Relaxed structures: Mg4Cd8Zn4PTe15

A second P atom was put on Te sites at different distances from the first, in P-doped MgCd2ZnTe4. All runs used one cell of 32 atoms, in which the atoms and the lattice relaxed.

Mg4Cd8Zn4PTe15 (R3m), relaxed in r2SCAN:
{"group": "R3m", "cell": {"a": 8.963, "c": 44.715}, "sites": [["Cd", "3a", 0, 0, 0.0097], ["Cd", "3a", 0, 0, 0.4976], ["Cd", "9b", 0.1672, 0.3344, 0.8323], ["Cd", "9b", 0.1685, 0.337, 0.3368], ["Mg", "3a", 0, 0, 0.2505], ["Mg", "9b", 0.0004, 0.5002, 0.2505], ["P", "3a", 0, 0, 0.0657], ["Te", "3a", 0, 0, 0.3127], ["Te", "3a", 0, 0, 0.5612], ["Te", "3a", 0, 0, 0.8082], ["Te", "9b", 0.0022, 0.5011, 0.8074], ["Te", "9b", 0.0025, 0.5012, 0.0661], ["Te", "9b", 0.1667, 0.3334, 0.8953], ["Te", "9b", 0.1702, 0.3405, 0.6462], ["Zn", "3a", 0, 0, 0.7482], ["Zn", "9b", 0.0391, 0.5195, 0.7475]]}

Mg4Cd8Zn4PTe15 (R3m), relaxed in PBEsol:
{"group": "R3m", "cell": {"a": 8.881, "c": 44.373}, "sites": [["Cd", "3a", 0, 0, 0.0099], ["Cd", "3a", 0, 0, 0.4974], ["Cd", "9b", 0.1673, 0.3346, 0.832], ["Cd", "9b", 0.1686, 0.3372, 0.3371], ["Mg", "3a", 0, 0, 0.2507], ["Mg", "9b", 0.0006, 0.5003, 0.2507], ["P", "3a", 0, 0, 0.0658], ["Te", "3a", 0, 0, 0.3132], ["Te", "3a", 0, 0, 0.5607], ["Te", "3a", 0, 0, 0.808], ["Te", "9b", 0.0001, 0.5, 0.5615], ["Te", "9b", 0.002, 0.501, 0.8072], ["Te", "9b", 0.0033, 0.5016, 0.0663], ["Te", "9b", 0.1705, 0.341, 0.6466], ["Zn", "3a", 0, 0, 0.7481], ["Zn", "9b", 0.0376, 0.5188, 0.7473]]}

Mg4Cd8Zn4PTe15 (R3m), relaxed in r2SCAN+D4:
{"group": "R3m", "cell": {"a": 8.918, "c": 44.587}, "sites": [["Cd", "3a", 0, 0, 0.0098], ["Cd", "3a", 0, 0, 0.4977], ["Cd", "9b", 0.1673, 0.3345, 0.8323], ["Cd", "9b", 0.1686, 0.3371, 0.3369], ["Mg", "3a", 0, 0, 0.2505], ["Mg", "9b", 0.0005, 0.5002, 0.2505], ["P", "3a", 0, 0, 0.0658], ["Te", "3a", 0, 0, 0.3127], ["Te", "3a", 0, 0, 0.5611], ["Te", "3a", 0, 0, 0.8081], ["Te", "9b", 0, 0.5, 0.5619], ["Te", "9b", 0.0021, 0.501, 0.8073], ["Te", "9b", 0.0029, 0.5014, 0.0662], ["Te", "9b", 0.1704, 0.3408, 0.6462], ["Zn", "3a", 0, 0, 0.7481], ["Zn", "9b", 0.0385, 0.5192, 0.7474]]}

Mg2Cd4Zn2PTe7 (Cm), close pair, relaxed in r2SCAN:
{"group": "Cm", "cell": {"a": 15.361, "b": 8.901, "c": 15.704, "beta": 109.04}, "sites": [["Cd", "2a", 0.0008, 0, 0.5042], ["Cd", "2a", 0.0224, 0.5, 0.5155], ["Cd", "2a", 0.4883, 0.5, 0.9685], ["Cd", "2a", 0.4935, 0, 0.9878], ["Cd", "4b", 0.2447, 0.2762, 0.5099], ["Cd", "4b", 0.2455, 0.2463, 0.9871], ["Mg", "2a", 0.2487, 0.5, 0.2496], ["Mg", "2a", 0.2514, 0, 0.2535], ["Mg", "4b", 0.0001, 0.2524, 0.2497], ["P", "2a", 0.1961, 0.5, 0.5821], ["P", "2a", 0.4325, 0.5, 0.8001], ["Te", "2a", 0.1832, 0, 0.0636], ["Te", "2a", 0.1873, 0.5, 0.0621], ["Te", "2a", 0.1938, 0, 0.5731], ["Te", "2a", 0.4349, 0, 0.8001], ["Te", "2a", 0.4385, 0.5, 0.3147], ["Te", "2a", 0.4419, 0, 0.3225], ["Te", "4b", 0.1826, 0.2528, 0.7989], ["Te", "4b", 0.1895, 0.2512, 0.3194], ["Te", "4b", 0.4386, 0.2554, 0.0616], ["Te", "4b", 0.4403, 0.248, 0.5759], ["Zn", "2a", 0.2498, 0, 0.7518], ["Zn", "2a", 0.2679, 0.5, 0.7376], ["Zn", "4b", 0.493, 0.2805, 0.754]]}

Mg2Cd4Zn2PTe7 (Cm), close pair, relaxed in PBEsol:
{"group": "Cm", "cell": {"a": 15.207, "b": 8.806, "c": 15.599, "beta": 108.97}, "sites": [["Cd", "2a", 0.0011, 0, 0.5051], ["Cd", "2a", 0.0226, 0.5, 0.5159], ["Cd", "2a", 0.488, 0.5, 0.9676], ["Cd", "2a", 0.4934, 0, 0.9869], ["Cd", "4b", 0.2451, 0.2765, 0.5105], ["Cd", "4b", 0.2453, 0.2461, 0.9859], ["Mg", "2a", 0.2483, 0.5, 0.2488], ["Mg", "2a", 0.2514, 0, 0.2525], ["Mg", "4b", 0.4998, 0.2474, 0.249], ["P", "2a", 0.1961, 0.5, 0.5828], ["P", "2a", 0.4322, 0.5, 0.7998], ["Te", "2a", 0.1824, 0, 0.0622], ["Te", "2a", 0.1871, 0.5, 0.0608], ["Te", "2a", 0.1943, 0, 0.5735], ["Te", "2a", 0.4353, 0, 0.7997], ["Te", "2a", 0.439, 0.5, 0.3163], ["Te", "2a", 0.4424, 0, 0.3243], ["Te", "4b", 0.1824, 0.254, 0.7984], ["Te", "4b", 0.1901, 0.2509, 0.3211], ["Te", "4b", 0.4383, 0.2559, 0.0605], ["Te", "4b", 0.4404, 0.2473, 0.5765], ["Zn", "2a", 0.2499, 0, 0.752], ["Zn", "2a", 0.2669, 0.5, 0.7389], ["Zn", "4b", 0.4934, 0.2793, 0.7545]]}

Mg2Cd4Zn2PTe7 (Cm), close pair, relaxed in r2SCAN+D4:
{"group": "Cm", "cell": {"a": 15.292, "b": 8.849, "c": 15.659, "beta": 109.05}, "sites": [["Cd", "2a", 0.0065, 0.5, 0.0125], ["Cd", "2a", 0.0117, 0, 0.0319], ["Cd", "2a", 0.4776, 0, 0.4847], ["Cd", "2a", 0.4991, 0.5, 0.4957], ["Cd", "4b", 0.2545, 0.2538, 0.0134], ["Cd", "4b", 0.2553, 0.2236, 0.4903], ["Mg", "2a", 0.2485, 0.5, 0.7467], ["Mg", "2a", 0.2514, 0, 0.7505], ["Mg", "4b", 0.5, 0.2476, 0.7504], ["P", "2a", 0.0676, 0, 0.2001], ["P", "2a", 0.3039, 0, 0.4175], ["Te", "2a", 0.0581, 0.5, 0.6773], ["Te", "2a", 0.0616, 0, 0.6851], ["Te", "2a", 0.0649, 0.5, 0.1999], ["Te", "2a", 0.306, 0.5, 0.4268], ["Te", "2a", 0.3127, 0, 0.9378], ["Te", "2a", 0.3169, 0.5, 0.9362], ["Te", "4b", 0.0598, 0.2523, 0.4239], ["Te", "4b", 0.0614, 0.2443, 0.9382], ["Te", "4b", 0.3105, 0.2489, 0.6804], ["Te", "4b", 0.3175, 0.2466, 0.2013], ["Zn", "2a", 0.2324, 0, 0.2618], ["Zn", "2a", 0.25, 0.5, 0.2481], ["Zn", "4b", 0.0068, 0.2201, 0.2457]]}

Mg2Cd4Zn2PTe7 (R3m), middle pair, relaxed in r2SCAN:
{"group": "R3m", "cell": {"a": 8.874, "c": 44.598}, "sites": [["Cd", "3a", 0, 0, 0.5029], ["Cd", "3a", 0, 0, 0.9897], ["Cd", "9b", 0.0032, 0.5016, 0.9956], ["Cd", "9b", 0.1833, 0.3667, 0.8367], ["Mg", "3a", 0, 0, 0.7511], ["Mg", "9b", 0.0016, 0.5008, 0.7498], ["P", "3a", 0, 0, 0.193], ["P", "3a", 0, 0, 0.9338], ["Te", "3a", 0, 0, 0.4391], ["Te", "3a", 0, 0, 0.6881], ["Te", "9b", 0.0074, 0.5037, 0.6872], ["Te", "9b", 0.1668, 0.3337, 0.2663], ["Te", "9b", 0.1675, 0.335, 0.7732], ["Te", "9b", 0.1704, 0.3409, 0.5253], ["Zn", "3a", 0, 0, 0.2451], ["Zn", "9b", 0.1853, 0.3705, 0.5849]]}

Mg2Cd4Zn2PTe7 (R3m), middle pair, relaxed in PBEsol:
{"group": "R3m", "cell": {"a": 8.79, "c": 44.297}, "sites": [["Cd", "3a", 0, 0, 0.5032], ["Cd", "3a", 0, 0, 0.9895], ["Cd", "9b", 0.0032, 0.5016, 0.9954], ["Cd", "9b", 0.1833, 0.3665, 0.8369], ["Mg", "3a", 0, 0, 0.7509], ["Mg", "9b", 0.0014, 0.5007, 0.7496], ["P", "3a", 0, 0, 0.1932], ["P", "3a", 0, 0, 0.9337], ["Te", "3a", 0, 0, 0.4397], ["Te", "3a", 0, 0, 0.6877], ["Te", "9b", 0.0079, 0.504, 0.6868], ["Te", "9b", 0.1671, 0.3342, 0.2662], ["Te", "9b", 0.1676, 0.3351, 0.7737], ["Te", "9b", 0.1707, 0.3413, 0.5254], ["Zn", "3a", 0, 0, 0.2454], ["Zn", "9b", 0.1845, 0.369, 0.585]]}

Mg2Cd4Zn2PTe7 (R3m), middle pair, relaxed in r2SCAN+D4:
{"group": "R3m", "cell": {"a": 8.832, "c": 44.45}, "sites": [["Cd", "3a", 0, 0, 0.0104], ["Cd", "3a", 0, 0, 0.4972], ["Cd", "9b", 0.0334, 0.5167, 0.4967], ["Cd", "9b", 0.1682, 0.3365, 0.3378], ["Mg", "3a", 0, 0, 0.2489], ["Mg", "9b", 0.1674, 0.3349, 0.5835], ["P", "3a", 0, 0, 0.0663], ["P", "3a", 0, 0, 0.8069], ["Te", "3a", 0, 0, 0.3118], ["Te", "3a", 0, 0, 0.5608], ["Te", "9b", 0.0006, 0.5003, 0.0671], ["Te", "9b", 0.0017, 0.5009, 0.5601], ["Te", "9b", 0.0077, 0.5038, 0.808], ["Te", "9b", 0.1705, 0.3409, 0.6461], ["Zn", "3a", 0, 0, 0.7548], ["Zn", "9b", 0.0366, 0.5183, 0.7484]]}

Mg2Cd4Zn2PTe7 (Cm), far pair, relaxed in r2SCAN:
{"group": "Cm", "cell": {"a": 15.359, "b": 8.857, "c": 15.745, "beta": 108.99}, "sites": [["Cd", "2a", 0.4893, 0.5, 0.9714], ["Cd", "2a", 0.4905, 0.5, 0.4752], ["Cd", "2a", 0.4948, 0, 0.9895], ["Cd", "2a", 0.4997, 0, 0.5047], ["Cd", "4b", 0.2485, 0.249, 0.9908], ["Cd", "4b", 0.2519, 0.2479, 0.5015], ["Mg", "2a", 0.2508, 0, 0.2524], ["Mg", "2a", 0.2664, 0.5, 0.2566], ["Mg", "4b", 0.4951, 0.2713, 0.2564], ["P", "2a", 0.4344, 0.5, 0.8034], ["P", "2a", 0.4365, 0.5, 0.3098], ["Te", "2a", 0.1841, 0, 0.0636], ["Te", "2a", 0.186, 0, 0.5739], ["Te", "2a", 0.1886, 0.5, 0.0668], ["Te", "2a", 0.1936, 0.5, 0.578], ["Te", "2a", 0.4349, 0, 0.8007], ["Te", "2a", 0.4408, 0, 0.3161], ["Te", "4b", 0.1835, 0.2525, 0.8029], ["Te", "4b", 0.1869, 0.2534, 0.3143], ["Te", "4b", 0.4409, 0.2556, 0.0658], ["Te", "4b", 0.4443, 0.2593, 0.5763], ["Zn", "2a", 0.2502, 0, 0.7532], ["Zn", "2a", 0.2712, 0.5, 0.7566], ["Zn", "4b", 0.4931, 0.2798, 0.7559]]}

Mg2Cd4Zn2PTe7 (Cm), far pair, relaxed in PBEsol:
{"group": "Cm", "cell": {"a": 15.223, "b": 8.775, "c": 15.622, "beta": 108.99}, "sites": [["Cd", "2a", 0.0002, 0.5, 0.4949], ["Cd", "2a", 0.0054, 0.5, 0.0116], ["Cd", "2a", 0.0089, 0, 0.523], ["Cd", "2a", 0.0108, 0, 0.0291], ["Cd", "4b", 0.2478, 0.2521, 0.4977], ["Cd", "4b", 0.2516, 0.2511, 0.0098], ["Mg", "2a", 0.2338, 0, 0.7442], ["Mg", "2a", 0.2493, 0.5, 0.7478], ["Mg", "4b", 0.0055, 0.2284, 0.7444], ["P", "2a", 0.063, 0, 0.6884], ["P", "2a", 0.0657, 0, 0.1968], ["Te", "2a", 0.0585, 0.5, 0.6829], ["Te", "2a", 0.0649, 0.5, 0.2], ["Te", "2a", 0.3064, 0, 0.4216], ["Te", "2a", 0.3118, 0, 0.9344], ["Te", "2a", 0.3141, 0.5, 0.4258], ["Te", "2a", 0.3165, 0.5, 0.9373], ["Te", "4b", 0.0554, 0.2407, 0.4233], ["Te", "4b", 0.0592, 0.2443, 0.9354], ["Te", "4b", 0.3132, 0.2459, 0.6846], ["Te", "4b", 0.3168, 0.2469, 0.1975], ["Zn", "2a", 0.2293, 0, 0.2429], ["Zn", "2a", 0.2497, 0.5, 0.2465], ["Zn", "4b", 0.0064, 0.2213, 0.2436]]}

Mg2Cd4Zn2PTe7 (Cm), far pair, relaxed in r2SCAN+D4:
{"group": "Cm", "cell": {"a": 15.282, "b": 8.819, "c": 15.687, "beta": 108.95}, "sites": [["Cd", "2a", 0.0005, 0.5, 0.4955], ["Cd", "2a", 0.0054, 0.5, 0.011], ["Cd", "2a", 0.0097, 0, 0.525], ["Cd", "2a", 0.0109, 0, 0.0288], ["Cd", "4b", 0.2481, 0.2522, 0.4984], ["Cd", "4b", 0.2515, 0.2509, 0.0093], ["Mg", "2a", 0.2339, 0, 0.7436], ["Mg", "2a", 0.2492, 0.5, 0.7476], ["Mg", "4b", 0.005, 0.2289, 0.7438], ["P", "2a", 0.0636, 0, 0.6905], ["P", "2a", 0.0656, 0, 0.1967], ["Te", "2a", 0.0591, 0.5, 0.684], ["Te", "2a", 0.0651, 0.5, 0.1997], ["Te", "2a", 0.3063, 0, 0.4217], ["Te", "2a", 0.3114, 0, 0.9331], ["Te", "2a", 0.3142, 0.5, 0.426], ["Te", "2a", 0.316, 0.5, 0.9361], ["Te", "4b", 0.0555, 0.2404, 0.4234], ["Te", "4b", 0.0589, 0.2445, 0.9341], ["Te", "4b", 0.3131, 0.2465, 0.6855], ["Te", "4b", 0.3165, 0.2472, 0.1971], ["Zn", "2a", 0.2289, 0, 0.2431], ["Zn", "2a", 0.2499, 0.5, 0.2467], ["Zn", "4b", 0.0066, 0.2206, 0.2438]]}

MgCd2ZnTe4 (R3m), relaxed in r2SCAN+D4:
{"group": "R3m", "cell": {"a": 4.518, "c": 44.474}, "sites": [["Cd", "3a", 0, 0, 0.5013], ["Cd", "3a", 0, 0, 0.9976], ["Mg", "3a", 0, 0, 0.7502], ["Te", "3a", 0, 0, 0.1909], ["Te", "3a", 0, 0, 0.4379], ["Te", "3a", 0, 0, 0.6876], ["Te", "3a", 0, 0, 0.9342], ["Zn", "3a", 0, 0, 0.2503]]}
